Relaxed structures: NbCo2

Biaxial strain was applied to NbCo2 in the (0001) plane. Positive strain is tensile. The atoms and the rest of the lattice relaxed, so that the only stress is the imposed one.

NbCo2 (P63/mmc), -1.6% biaxial strain in the (0001) plane, spin-polarized, relaxed in PBEsol:
{"group": "P6_3/mmc", "cell": {"a": 4.636, "c": 7.747}, "sites": [["Co", "2a", 0, 0, 0], ["Co", "6h", 0.1674, 0.3349, 0.75], ["Nb", "4f", "1/3", "2/3", 0.0665]]}

NbCo2 (P63/mmc), -0.8% biaxial strain in the (0001) plane, spin-polarized, relaxed in PBEsol:
{"group": "P6_3/mmc", "cell": {"a": 4.674, "c": 7.7}, "sites": [["Co", "2a", 0, 0, 0], ["Co", "6h", 0.1677, 0.3354, 0.75], ["Nb", "4f", "1/3", "2/3", 0.0659]]}

NbCo2 (P63/mmc), +0.8% biaxial strain in the (0001) plane, spin-polarized, relaxed in PBEsol:
{"group": "P6_3/mmc", "cell": {"a": 4.749, "c": 7.605}, "sites": [["Co", "2a", 0, 0, 0], ["Co", "6h", 0.1687, 0.3375, 0.75], ["Nb", "4f", "1/3", "2/3", 0.0642]]}

NbCo2 (P63/mmc), +1.6% biaxial strain in the (0001) plane, spin-polarized, relaxed in PBEsol:
{"group": "P6_3/mmc", "cell": {"a": 4.787, "c": 7.56}, "sites": [["Co", "2a", 0, 0, 0], ["Co", "6h", 0.1691, 0.3383, 0.75], ["Nb", "4f", "1/3", "2/3", 0.0634]]}

NbCo2 (P63/mmc), +1.6% biaxial strain in the (0001) plane, other dimensions held, spin-polarized, relaxed in PBEsol:
{"group": "P6_3/mmc", "cell": {"a": 4.787, "c": 7.651}, "sites": [["Co", "2a", 0, 0, 0], ["Co", "6h", 0.1689, 0.3377, 0.75], ["Nb", "4f", "1/3", "2/3", 0.0637]]}
